Relaxed structures from a DFT study of S on F's site in AlF3 (R-3c)

They can include metastable forms and reference structures, such as a clean host or a free molecule. Learned potentials proposed many of the starting structures, and made any amorphous part.

A periodic cell (Al16F47S, charge +2, net moment 1 μB), relaxed in DD-RSH-CAM:
64
Lattice="-4.884 -8.4593 0 -9.768 0 0 -4.884 -2.8198 -8.323" pbc="T T T"
F -13.499 -3.975 -7.516
F -11.002 -8.121 -7.392
F -14.387 -9.859 -7.307
F -15.945 -7.938 -7.306
F -11.697 -5.785 -7.319
F -7.082 -5.634 -7.322
F -8.645 -3.711 -7.294
F -6.122 -3.341 -7.287
F -8.63 -7.61 -7.224
F -13.465 -7.515 -7.2
F -11.151 -3.282 -7.235
F -9.162 -10.178 -6.796
Al -12.124 -4.441 -6.395
Al -14.639 -8.467 -6.255
Al -7.331 -4.244 -6.25
Al -9.8 -8.223 -6.127
S -4.135 -2.683 -5.462
F -15.875 -9.434 -5.29
F -13.299 -5.179 -5.311
F -10.871 -9.254 -5.216
F -13.36 -9 -5.171
F -10.2 -6.858 -5.229
F -8.477 -5.135 -5.246
F -6.007 -4.809 -5.211
F -7.485 -2.812 -5.216
F -14.928 -7.111 -5.138
F -10.946 -4.552 -5.117
F -8.451 -8.73 -4.996
Al -12.214 -9.858 -4.149
Al -14.661 -5.674 -4.148
Al -9.765 -5.574 -4.121
Al -7.236 -9.651 -4
F -4.539 -4.145 -3.259
F -11.102 -2.409 -3.283
F -8.629 -6.607 -3.193
F -6.153 -2.274 -3.154
F -11.964 -8.432 -3.126
F -13.529 -6.527 -3.123
F -11.083 -6.064 -3.062
F -9.383 -4.24 -3.109
F -8.642 -1.911 -3.092
F -3.685 -1.822 -3.05
F -6.818 -8.371 -2.994
F -6.196 -6.03 -3.011
Al -12.191 -7.034 -2.076
Al -9.752 -2.88 -2.123
Al -4.879 -2.826 -2.065
Al -7.321 -6.986 -2.032
F -6.003 -3.842 -1.158
F -10.2 -1.449 -1.22
F -8.408 -8.012 -1.089
F -10.879 -3.787 -1.124
F -13.343 -7.977 -1.026
F -10.876 -7.562 -1.029
F -12.493 -5.676 -0.993
F -7.724 -5.647 -1.026
F -3.564 -3.353 -1.029
F -8.44 -3.266 -0.967
F -5.162 -1.452 -0.989
F -5.959 -7.435 -0.88
Al -9.802 -0.188 -0.185
Al -9.754 -8.455 -0.01
Al -7.307 -4.294 -0.043
Al -12.184 -4.24 -0.018

A periodic cell (Al16F47S, charge +4, atomic moments summing to 0.7 μB), relaxed in r2SCAN:
64
Lattice="-4.884 -8.4593 0 -9.768 0 0 -4.884 -2.8198 -8.323" pbc="T T T"
Al -9.811 -11.248 -8.317
F -11.403 -8.254 -7.492
F -13.642 -7.188 -7.475
F -11.598 -5.788 -7.483
F -14.251 -9.832 -7.374
F -8.822 -7.421 -7.36
F -6.913 -5.668 -7.285
F -13.585 -3.88 -7.306
F -8.783 -3.895 -7.291
F -6.307 -3.163 -7.276
F -9.297 -9.859 -7.156
F -16.106 -8.182 -7.209
F -11.242 -3.154 -7.163
Al -14.47 -8.282 -6.452
Al -10.059 -8.367 -6.44
Al -12.146 -4.562 -6.447
Al -7.344 -4.245 -6.222
S -17.181 -9.986 -5.716
F -13.253 -8.798 -5.32
F -15.038 -7.094 -5.258
F -10.242 -7.052 -5.317
F -13.215 -5.298 -5.301
F -8.373 -5.345 -5.254
F -15.741 -9.796 -5.18
F -10.789 -9.461 -5.245
F -8.065 -8.703 -5.161
F -10.867 -4.581 -5.222
F -5.883 -4.573 -5.242
F -7.787 -2.807 -5.25
Al -12.287 -9.858 -4.219
Al -9.771 -5.708 -4.205
Al -14.629 -5.619 -4.216
F -8.722 -6.854 -3.223
F -6.296 -5.927 -3.193
F -9.308 -4.32 -3.177
F -4.402 -4.144 -3.225
F -6.416 -2.488 -3.194
F -8.909 -1.749 -3.222
F -11.896 -8.493 -3.143
F -13.64 -6.646 -3.148
F -11.158 -6.052 -3.143
F -6.769 -8.504 -2.98
F -11.304 -2.608 -3
F -3.916 -1.661 -3.026
Al -7.269 -6.959 -2.191
Al -9.72 -2.95 -2.188
Al -5.031 -2.833 -2.2
Al -12.232 -7.061 -2.115
Al -2.454 -1.432 -2.034
F -7.921 -5.657 -1.187
F -5.838 -4.036 -1.187
F -8.273 -3.039 -1.171
F -8.216 -8.474 -1.123
F -10.798 -7.496 -1.051
F -12.585 -5.601 -1.062
F -3.241 -2.882 -1.118
F -10.557 -1.377 -1.108
F -13.315 -8.097 -1.047
F -5.956 -7.297 -0.971
F -10.68 -3.916 -0.986
F -5.375 -1.513 -0.994
Al -7.341 -4.257 -0.26
Al -12.176 -4.239 0
Al -4.91 -0.057 -0.008

A periodic cell (Al16F47S, charge +4, atomic moments summing to 0.7 μB), relaxed in r2SCAN:
64
Lattice="-4.884 -8.4593 0 -9.768 0 0 -4.884 -2.8198 -8.323" pbc="T T T"
Al -7.364 -7.101 -8.274
Al -12.21 -7.03 -8.275
Al -9.723 -2.852 -8.294
F -9.198 -10.085 -7.286
F -11.244 -3.245 -7.273
F -6.243 -2.939 -7.295
F -14.219 -9.922 -7.239
F -16.11 -8.135 -7.234
F -11.137 -8.126 -7.236
F -13.617 -7.384 -7.231
F -8.769 -7.409 -7.178
F -11.761 -5.655 -7.183
F -6.964 -5.604 -7.248
F -8.797 -3.933 -7.177
S -4.815 -2.962 -6.678
Al -14.647 -8.481 -6.265
Al -7.562 -4.426 -6.064
Al -11.892 -4.349 -6.053
Al -9.822 -8.212 -6.047
F -10.728 -9.573 -5.265
F -5.895 -4.53 -5.315
F -12.653 -2.855 -5.317
F -15.674 -9.55 -5.192
F -13.209 -8.834 -5.191
F -15.063 -7.047 -5.2
F -13.213 -5.239 -5.198
F -8.375 -8.797 -5.115
F -7.747 -2.89 -5.128
F -10.359 -6.948 -5.023
F -8.333 -5.529 -5.011
F -10.564 -4.471 -5.002
Al -12.182 -9.848 -4.159
Al -4.935 -5.663 -4.162
Al -12.173 -1.46 -4.148
Al -9.754 -5.663 -3.913
F -11.728 -8.391 -3.176
F -6.424 -5.982 -3.186
F -11.145 -2.586 -3.161
F -4.514 -4.299 -3.121
F -6.329 -2.435 -3.104
F -3.798 -1.812 -3.111
F -6.551 -8.522 -3.027
F -13.836 -7.003 -3.045
F -8.825 -6.865 -2.99
F -11.278 -5.87 -3.012
F -9.191 -4.255 -2.978
F -8.897 -1.446 -3.028
Al -14.64 -8.475 -2.097
Al -12.075 -7.063 -1.98
Al -7.38 -6.956 -1.974
Al -9.821 -2.955 -1.96
Al -4.883 -2.845 -2.045
F -5.798 -7.292 -1.165
F -13.16 -8.258 -1.147
F -10.28 -1.405 -1.125
F -10.684 -7.392 -0.991
F -7.792 -5.596 -0.977
F -10.81 -3.978 -0.968
F -5.935 -3.87 -1.016
F -3.468 -3.25 -1.019
F -5.242 -1.407 -1.03
F -8.203 -8.164 -0.949
F -12.701 -5.754 -0.95
F -8.368 -3.062 -0.936
